Relaxed structures: MnFe2Ni9

Biaxial strain was applied to MnFe2Ni9 in the (100) plane. Positive strain is tensile. Indices refer to the conventional cell of the ordered crystal (Cmmm). On the cubic axes of the simpler crystal in which Mn and Fe aren't told apart, (100) is of the type {110}. The atoms and the rest of the lattice relaxed, so that the only stress is the imposed one.

MnFe2Ni9 (Cmmm), spin-polarized, relaxed in PBEsol (VASP):
{"group": "Cmmm", "cell": {"a": 4.944, "b": 14.835, "c": 3.497}, "sites": [["Fe", "4i", 0, 0.3339, 0], ["Mn", "2a", 0, 0, 0], ["Ni", "2b", 0, 0.5, 0], ["Ni", "4f", 0.25, 0.25, 0.5], ["Ni", "4i", 0, 0.1682, 0], ["Ni", "8q", 0.2476, 0.4155, 0.5]]}

MnFe2Ni9 (Cmmm), -1.5% biaxial strain in the (100) plane, spin-polarized, relaxed in PBEsol (VASP):
{"group": "Cmmm", "cell": {"a": 5.001, "b": 14.612, "c": 3.445}, "sites": [["Fe", "4i", 0, 0.3338, 0], ["Mn", "2a", 0, 0, 0], ["Ni", "2b", 0, 0.5, 0], ["Ni", "4f", 0.25, 0.25, 0.5], ["Ni", "4i", 0, 0.168, 0], ["Ni", "8q", 0.2473, 0.4157, 0.5]]}

MnFe2Ni9 (Cmmm), +1.5% biaxial strain in the (100) plane, spin-polarized, relaxed in PBEsol (VASP):
{"group": "Cmmm", "cell": {"a": 4.897, "b": 15.057, "c": 3.55}, "sites": [["Fe", "4i", 0, 0.3341, 0], ["Mn", "2a", 0, 0, 0], ["Ni", "2b", 0, 0.5, 0], ["Ni", "4f", 0.25, 0.25, 0.5], ["Ni", "4i", 0, 0.1684, 0], ["Ni", "8q", 0.2479, 0.4154, 0.5]]}

MnFe2Ni9 (Cmmm), +3% biaxial strain in the (100) plane, spin-polarized, relaxed in PBEsol (VASP):
{"group": "Cmmm", "cell": {"a": 4.858, "b": 15.28, "c": 3.602}, "sites": [["Fe", "4i", 0, 0.3342, 0], ["Mn", "2a", 0, 0, 0], ["Ni", "2b", 0, 0.5, 0], ["Ni", "4f", 0.25, 0.25, 0.5], ["Ni", "4i", 0, 0.1686, 0], ["Ni", "8q", 0.2482, 0.4152, 0.5]]}

MnFe2Ni9 (Cmmm), +3% biaxial strain in the (100) plane, other dimensions held, spin-polarized, relaxed in PBEsol (VASP):
{"group": "Cmmm", "cell": {"a": 4.944, "b": 15.28, "c": 3.602}, "sites": [["Fe", "4i", 0, 0.3342, 0], ["Mn", "2a", 0, 0, 0], ["Ni", "2b", 0, 0.5, 0], ["Ni", "4f", 0.25, 0.25, 0.5], ["Ni", "4i", 0, 0.1686, 0], ["Ni", "8q", 0.2477, 0.4152, 0.5]]}
